Relaxed structures: RuRh4Al5

Films of RuRh4Al5 with (101) faces were cut to different thicknesses. Each has the bulk's composition, and bare surfaces. Indices refer to the conventional cell of the ordered crystal (P4/mmm). On the cubic axes of the simpler crystal in which Ru and Rh aren't told apart, (101) is of the type {510}. The in-plane lattice was held at the bulk's, and all atoms relaxed.

The (101) surface of RuRh4Al5 (P4/mmm), 5.8 Å film, relaxed in r2SCAN:
20
Lattice="15.1542 0 0 0 2.9807 0 0 0 18.2709" pbc="T T F"
Al 0.921 1.49 6.547
Rh 8.84 0 6.742
Al 4.094 1.49 7.143
Rh 11.713 0 7.393
Ru 14.5 0 7.619
Al 7.137 1.49 7.638
Rh 2.384 0 7.993
Al 9.989 1.49 8.334
Rh 5.312 0 8.657
Al 12.882 1.49 8.961
Al 0.517 1.49 9.31
Rh 8.087 0 9.614
Al 3.41 1.49 9.937
Rh 11.015 0 10.278
Al 6.262 1.49 10.633
Ru 14.053 0 10.652
Rh 1.686 0 10.878
Al 9.304 1.49 11.128
Rh 4.559 0 11.529
Al 12.478 1.49 11.724

The (101) surface of RuRh4Al5 (P4/mmm), 5.8 Å film, relaxed in PBEsol:
20
Lattice="15.1332 0 0 0 2.9739 0 0 0 18.2709" pbc="T T F"
Al 0.91 1.487 6.536
Rh 8.853 0 6.76
Al 4.099 1.487 7.119
Rh 11.697 0 7.399
Ru 14.464 0 7.619
Al 7.133 1.487 7.634
Rh 2.38 0 7.979
Al 9.979 1.487 8.359
Rh 5.309 0 8.653
Al 12.854 1.487 8.968
Al 0.526 1.487 9.303
Rh 8.071 0 9.618
Al 3.401 1.487 9.912
Rh 11 0 10.292
Al 6.247 1.487 10.637
Ru 14.049 0 10.652
Rh 1.683 0 10.872
Al 9.281 1.487 11.152
Rh 4.527 0 11.511
Al 12.47 1.487 11.735

The (101) surface of RuRh4Al5 (P4/mmm), 8.7 Å film, relaxed in r2SCAN:
30
Lattice="15.1542 0 0 0 2.9807 0 0 0 21.1867" pbc="T T F"
Al 0.943 1.49 6.619
Rh 8.806 0 6.699
Al 4.069 1.49 7.216
Rh 11.7 0 7.308
Ru 14.493 0 7.647
Al 7.111 1.49 7.606
Rh 2.366 0 8.129
Al 9.982 1.49 8.281
Rh 5.304 0 8.739
Al 12.827 1.49 8.896
Al 0.483 1.49 9.361
Rh 8.144 0 9.493
Al 3.503 1.49 9.981
Rh 11.034 0 10.139
Ru 13.984 0 10.593
Al 6.407 1.49 10.593
Rh 1.779 0 11.048
Al 9.311 1.49 11.206
Rh 4.67 0 11.694
Al 12.331 1.49 11.826
Al 15.14 1.49 12.29
Rh 7.51 0 12.447
Al 2.831 1.49 12.906
Rh 10.447 0 13.057
Ru 13.474 0 13.54
Al 5.702 1.49 13.581
Rh 1.113 0 13.878
Al 8.745 1.49 13.971
Rh 4.007 0 14.488
Al 11.87 1.49 14.568

The (101) surface of RuRh4Al5 (P4/mmm), 8.7 Å film, relaxed in PBEsol:
30
Lattice="15.1332 0 0 0 2.9739 0 0 0 21.1867" pbc="T T F"
Al 0.94 1.487 6.623
Rh 8.809 0 6.704
Al 4.068 1.487 7.202
Rh 11.686 0 7.311
Al 7.103 1.487 7.598
Ru 14.465 0 7.662
Rh 2.364 0 8.137
Al 9.968 1.487 8.284
Rh 5.301 0 8.742
Al 12.8 1.487 8.902
Al 0.495 1.487 9.369
Rh 8.13 0 9.495
Al 3.506 1.487 9.977
Rh 11.013 0 10.143
Ru 13.964 0 10.593
Al 6.398 1.487 10.593
Rh 1.783 0 11.044
Al 9.29 1.487 11.209
Rh 4.665 0 11.692
Al 12.301 1.487 11.818
Al 15.129 1.487 12.285
Rh 7.494 0 12.445
Al 2.828 1.487 12.902
Rh 10.431 0 13.049
Ru 13.464 0 13.525
Al 5.692 1.487 13.589
Rh 1.11 0 13.876
Al 8.727 1.487 13.985
Rh 3.987 0 14.483
Al 11.856 1.487 14.564

The (101) surface of RuRh4Al5 (P4/mmm), 11.7 Å film, relaxed in r2SCAN:
40
Lattice="15.1542 0 0 0 2.9807 0 0 0 24.1026" pbc="T T F"
Al 0.956 1.49 6.619
Rh 8.789 0 6.693
Al 4.066 1.49 7.236
Rh 11.716 0 7.289
Ru 14.501 0 7.627
Al 7.103 1.49 7.615
Rh 2.364 0 8.154
Al 9.987 1.49 8.252
Rh 5.292 0 8.766
Al 12.838 1.49 8.887
Al 0.474 1.49 9.36
Rh 8.154 0 9.48
Al 3.484 1.49 9.998
Rh 11.03 0 10.095
Ru 13.991 0 10.591
Al 6.428 1.49 10.586
Rh 1.761 0 11.104
Al 9.333 1.49 11.22
Rh 4.675 0 11.726
Al 12.291 1.49 11.787
Al 15.091 1.49 12.315
Rh 7.553 0 12.377
Al 2.895 1.49 12.882
Rh 10.467 0 12.999
Ru 13.392 0 13.511
Al 5.8 1.49 13.517
Rh 1.198 0 14.008
Al 8.744 1.49 14.104
Rh 4.074 0 14.623
Al 11.754 1.49 14.742
Al 14.544 1.49 15.216
Rh 6.936 0 15.337
Rh 9.864 0 15.949
Al 2.241 1.49 15.85
Ru 12.881 0 16.476
Al 5.125 1.49 16.488
Rh 0.513 0 16.814
Al 8.162 1.49 16.867
Rh 3.439 0 17.41
Al 11.272 1.49 17.483

The (101) surface of RuRh4Al5 (P4/mmm), 11.7 Å film, relaxed in PBEsol:
40
Lattice="15.1332 0 0 0 2.9739 0 0 0 24.1026" pbc="T T F"
Al 0.953 1.487 6.626
Rh 8.789 0 6.7
Al 4.065 1.487 7.224
Rh 11.701 0 7.297
Ru 14.473 0 7.644
Al 7.091 1.487 7.608
Rh 2.36 0 8.168
Al 9.973 1.487 8.258
Rh 5.287 0 8.773
Al 12.813 1.487 8.896
Al 0.485 1.487 9.373
Rh 8.139 0 9.483
Al 3.484 1.487 9.997
Rh 11.011 0 10.101
Ru 13.972 0 10.598
Al 6.418 1.487 10.586
Rh 1.762 0 11.108
Al 9.313 1.487 11.219
Rh 4.67 0 11.726
Al 12.265 1.487 11.787
Al 15.08 1.487 12.316
Rh 7.541 0 12.376
Al 2.898 1.487 12.884
Rh 10.449 0 12.995
Ru 13.372 0 13.505
Al 5.793 1.487 13.517
Rh 1.2 0 14.002
Al 8.727 1.487 14.105
Rh 4.072 0 14.62
Al 11.726 1.487 14.729
Al 14.531 1.487 15.207
Rh 6.925 0 15.33
Al 2.239 1.487 15.844
Rh 9.851 0 15.935
Ru 12.871 0 16.459
Al 5.121 1.487 16.495
Rh 0.511 0 16.806
Al 8.146 1.487 16.879
Rh 3.422 0 17.402
Al 11.259 1.487 17.477
